Relaxed structures: YNi

Films of YNi with (001) faces were cut to different thicknesses. Each has the bulk's composition, and bare surfaces. The in-plane lattice was held at the bulk's, and all atoms relaxed.

YNi (Pnma), relaxed in PBE (Quantum ESPRESSO):
{"group": "Pnma", "cell": {"a": 7.171, "b": 4.117, "c": 5.499}, "sites": [["Ni", "4c", 0.036, 0.75, 0.3775], ["Y", "4c", 0.1801, 0.75, 0.8677]]}

The (001) surface of YNi (Pnma), 5.5 Å film, relaxed in PBE (Quantum ESPRESSO):
8
Lattice="7.1709 0 0 0 4.1183 0 0 0 17.2049" pbc="T T F"
Y 5.108 3.089 6.538
Ni 6.788 1.03 6.913
Y 2.237 1.03 7.886
Ni 0.209 3.089 8.189
Ni 3.794 3.089 9.016
Y 5.823 1.03 9.319
Ni 3.202 1.03 10.292
Y 1.522 3.089 10.667

The (001) surface of YNi (Pnma), 8.2 Å film, relaxed in PBE (Quantum ESPRESSO):
12
Lattice="7.1709 0 0 0 4.1183 0 0 0 19.9514" pbc="T T F"
Y 5.172 3.089 6.525
Ni 6.909 1.03 6.821
Y 2.362 1.03 7.982
Ni 0.347 3.089 7.985
Ni 3.861 3.089 9.216
Y 5.878 1.03 9.254
Ni 3.31 1.03 10.735
Y 1.293 3.089 10.697
Ni 6.824 1.03 11.967
Y 4.809 3.089 11.969
Ni 0.262 3.089 13.13
Y 1.999 1.03 13.426

The (001) surface of YNi (Pnma), 11.0 Å film, relaxed in PBE (Quantum ESPRESSO):
16
Lattice="7.1709 0 0 0 4.1183 0 0 0 22.698" pbc="T T F"
Y 5.097 3.089 6.525
Ni 6.841 1.03 6.811
Y 2.281 1.03 7.942
Ni 0.266 3.089 8.025
Ni 3.798 3.089 9.172
Y 5.851 1.03 9.25
Ni 3.278 1.03 10.571
Y 1.273 3.089 10.715
Y 4.859 3.089 11.983
Ni 6.863 1.03 12.127
Y 2.265 1.03 13.448
Ni 0.213 3.089 13.526
Ni 3.851 3.089 14.673
Y 5.866 1.03 14.756
Ni 3.255 1.03 15.887
Y 1.511 3.089 16.173
